Relaxed structures: SnGeSi

Films of SnGeSi with (11-20) faces were cut to different thicknesses. Hydrogen caps every broken bond. The in-plane lattice was held at the bulk's, and all atoms relaxed.

SnGeSi (P3m1), relaxed in PBEsol:
{"group": "P3m1", "cell": {"a": 4.163, "c": 10.217}, "sites": [["Ge", "1b", "1/3", "2/3", 0.0015], ["Ge", "1c", "2/3", "1/3", 0.5827], ["Si", "1a", 0, 0, 0.6527], ["Si", "1c", "2/3", "1/3", 0.3471], ["Sn", "1a", 0, 0, 0.9068], ["Sn", "1b", "1/3", "2/3", 0.2591]]}

The (11-20) surface of SnGeSi (P3m1), 4.2 Å film, hydrogen-capped, relaxed in PBEsol:
24
Lattice="10.2166 0 0 0 7.2114 0 0 0 17.9206" pbc="T T F"
H 7.01 4.405 6.46
H 0.398 6.948 6.538
H 0.502 2.846 6.64
H 7.121 0.396 6.764
H 3.731 1.787 6.762
H 4.061 5.486 6.777
Sn 7.583 3.588 7.871
Ge 10.198 3.611 7.884
Sn 0.928 6.042 7.912
Si 6.673 1.183 7.968
Si 3.505 6.089 8.041
Ge 4.287 1.15 8.062
Si 3.505 2.483 9.88
Ge 4.287 4.756 9.858
Ge 10.198 0.005 10.037
Sn 0.928 2.436 10.009
Si 6.673 4.788 9.953
Sn 7.583 7.194 10.05
H 4.061 1.88 11.143
H 7.121 4.001 11.156
H 3.731 5.392 11.158
H 0.502 6.452 11.28
H 0.398 3.343 11.382
H 7.01 0.799 11.46

The (11-20) surface of SnGeSi (P3m1), 6.2 Å film, hydrogen-capped, relaxed in PBEsol:
30
Lattice="10.2166 0 0 0 7.2114 0 0 0 20.0024" pbc="T T F"
H 6.994 4.472 6.498
H 0.499 6.927 6.476
H 0.471 2.803 6.625
H 7.05 0.439 6.693
H 3.646 1.769 6.828
H 4.152 5.478 6.864
Si 6.645 1.204 7.927
Sn 7.572 3.604 7.88
Ge 10.195 3.605 7.86
Sn 0.969 6.017 7.871
Ge 4.262 1.163 8.118
Si 3.542 6.063 8.113
Sn 7.584 0.002 10.001
Sn 0.901 2.421 10.001
Si 3.502 2.447 10.001
Ge 4.296 4.773 10.001
Si 6.705 4.786 10.001
Ge 10.215 7.178 10.001
Ge 4.262 1.163 11.884
Si 3.542 6.063 11.889
Si 6.645 1.204 12.076
Sn 7.572 3.604 12.123
Ge 10.195 3.605 12.143
Sn 0.969 6.017 12.131
H 4.152 5.478 13.138
H 3.646 1.769 13.174
H 7.05 0.439 13.309
H 0.471 2.803 13.377
H 6.994 4.472 13.504
H 0.499 6.927 13.526

The (11-20) surface of SnGeSi (P3m1), 8.3 Å film, hydrogen-capped, relaxed in PBEsol:
36
Lattice="10.2166 0 0 0 7.2114 0 0 0 22.0843" pbc="T T F"
H 0.553 6.91 6.423
H 7.01 4.478 6.476
H 0.451 2.792 6.603
H 7.012 0.449 6.675
H 3.589 1.78 6.903
H 4.203 5.476 6.932
Ge 10.196 3.6 7.843
Sn 0.984 6.006 7.836
Si 6.628 1.216 7.914
Sn 7.566 3.612 7.869
Ge 4.254 1.166 8.168
Si 3.547 6.06 8.159
Ge 10.21 7.184 9.949
Sn 7.581 0.007 9.978
Sn 0.917 2.415 9.985
Si 6.696 4.796 9.992
Si 3.52 2.432 10.076
Ge 4.283 4.787 10.069
Ge 4.283 1.181 12.015
Si 3.52 6.038 12.009
Si 6.696 1.19 12.092
Sn 7.581 3.612 12.106
Ge 10.21 3.579 12.135
Sn 0.917 6.021 12.099
Si 3.547 2.455 13.926
Ge 4.254 4.772 13.917
Sn 7.566 0.006 14.215
Sn 0.984 2.4 14.248
Si 6.628 4.822 14.17
Ge 10.196 7.205 14.241
H 4.203 1.87 15.152
H 3.589 5.386 15.181
H 7.012 4.054 15.409
H 0.451 6.398 15.482
H 7.01 0.872 15.608
H 0.553 3.304 15.661
